Relaxed structures: InAl3N3P

In InAl3N3P, every P atom was replaced by As or Sb. Each began in the structure of InAl3N3P, and the atoms and the lattice relaxed within its symmetry.

InAl3N3P (P3m1), relaxed in vdW-DF3-opt1 (Quantum ESPRESSO):
{"group": "P3m1", "cell": {"a": 3.384, "c": 11.31}, "sites": [["Al", "1b", "1/3", "2/3", 0.4663], ["Al", "1c", "2/3", "1/3", 0.2541], ["Al", "1c", "2/3", "1/3", 0.7755], ["In", "1b", "1/3", "2/3", 0.0145], ["N", "1b", "1/3", "2/3", 0.2096], ["N", "1c", "2/3", "1/3", 0.422], ["N", "1c", "2/3", "1/3", 0.9416], ["P", "1b", "1/3", "2/3", 0.6764]]}

InAl3N3P (P3m1), relaxed in LDA (CP2K):
{"group": "P3m1", "cell": {"a": 3.345, "c": 11.188}, "sites": [["Al", "1b", "1/3", "2/3", 0.4661], ["Al", "1c", "2/3", "1/3", 0.2549], ["Al", "1c", "2/3", "1/3", 0.7749], ["In", "1b", "1/3", "2/3", 0.0149], ["N", "1b", "1/3", "2/3", 0.2106], ["N", "1c", "2/3", "1/3", 0.4222], ["N", "1c", "2/3", "1/3", 0.9404], ["P", "1b", "1/3", "2/3", 0.6761]]}

InAl3N3As (P3m1), relaxed in HSE06 (our DFT code):
{"group": "P3m1", "cell": {"a": 3.401, "c": 11.367}, "sites": [["Al", "1b", "1/3", "2/3", 0.4595], ["Al", "1c", "2/3", "1/3", 0.2529], ["Al", "1c", "2/3", "1/3", 0.7824], ["As", "1b", "1/3", "2/3", 0.6751], ["In", "1b", "1/3", "2/3", 0.0159], ["N", "1b", "1/3", "2/3", 0.2096], ["N", "1c", "2/3", "1/3", 0.4182], ["N", "1c", "2/3", "1/3", 0.9465]]}

InAl3N3Sb (P3m1), unstable to distortion according to a learned potential, relaxed in r2SCAN (our DFT code):
{"group": "P3m1", "cell": {"a": 3.201, "c": 14.451}, "sites": [["Al", "1b", "1/3", "2/3", 0.4179], ["Al", "1c", "2/3", "1/3", 0.2461], ["Al", "1c", "2/3", "1/3", 0.8608], ["In", "1b", "1/3", "2/3", 0.0554], ["N", "1b", "1/3", "2/3", 0.2065], ["N", "1c", "2/3", "1/3", 0.3764], ["N", "1c", "2/3", "1/3", 0.9903], ["Sb", "1b", "1/3", "2/3", 0.6066]]}

InAl3N3Sb (P3m1), unstable to distortion according to a learned potential, relaxed in PBEsol (our DFT code):
{"group": "P3m1", "cell": {"a": 3.198, "c": 14.034}, "sites": [["Al", "1b", "1/3", "2/3", 0.4233], ["Al", "1c", "2/3", "1/3", 0.2463], ["Al", "1c", "2/3", "1/3", 0.8499], ["In", "1b", "1/3", "2/3", 0.0507], ["N", "1b", "1/3", "2/3", 0.2061], ["N", "1c", "2/3", "1/3", 0.3811], ["N", "1c", "2/3", "1/3", 0.9838], ["Sb", "1b", "1/3", "2/3", 0.6189]]}

InAl3N3Sb (P3m1), unstable to distortion according to a learned potential, relaxed in vdW-DF3-opt1 (Quantum ESPRESSO):
{"group": "P3m1", "cell": {"a": 3.212, "c": 14.187}, "sites": [["Al", "1b", "1/3", "2/3", 0.4221], ["Al", "1c", "2/3", "1/3", 0.2461], ["Al", "1c", "2/3", "1/3", 0.8522], ["In", "1b", "1/3", "2/3", 0.052], ["N", "1b", "1/3", "2/3", 0.2062], ["N", "1c", "2/3", "1/3", 0.3801], ["N", "1c", "2/3", "1/3", 0.9857], ["Sb", "1b", "1/3", "2/3", 0.6154]]}

InAl3N3Sb (P3m1), unstable to distortion according to a learned potential, relaxed in HSE06 (our DFT code):
{"group": "P3m1", "cell": {"a": 3.202, "c": 14.15}, "sites": [["Al", "1b", "1/3", "2/3", 0.4212], ["Al", "1c", "2/3", "1/3", 0.2462], ["Al", "1c", "2/3", "1/3", 0.8547], ["In", "1b", "1/3", "2/3", 0.0521], ["N", "1b", "1/3", "2/3", 0.2057], ["N", "1c", "2/3", "1/3", 0.3791], ["N", "1c", "2/3", "1/3", 0.9869], ["Sb", "1b", "1/3", "2/3", 0.614]]}

InAl3N3Sb (P3m1), unstable to distortion according to a learned potential, relaxed in LDA (CP2K):
{"group": "P3m1", "cell": {"a": 3.178, "c": 13.993}, "sites": [["Al", "1b", "1/3", "2/3", 0.4226], ["Al", "1c", "2/3", "1/3", 0.2467], ["Al", "1c", "2/3", "1/3", 0.851], ["In", "1b", "1/3", "2/3", 0.0518], ["N", "1b", "1/3", "2/3", 0.2068], ["N", "1c", "2/3", "1/3", 0.3806], ["N", "1c", "2/3", "1/3", 0.9842], ["Sb", "1b", "1/3", "2/3", 0.6163]]}
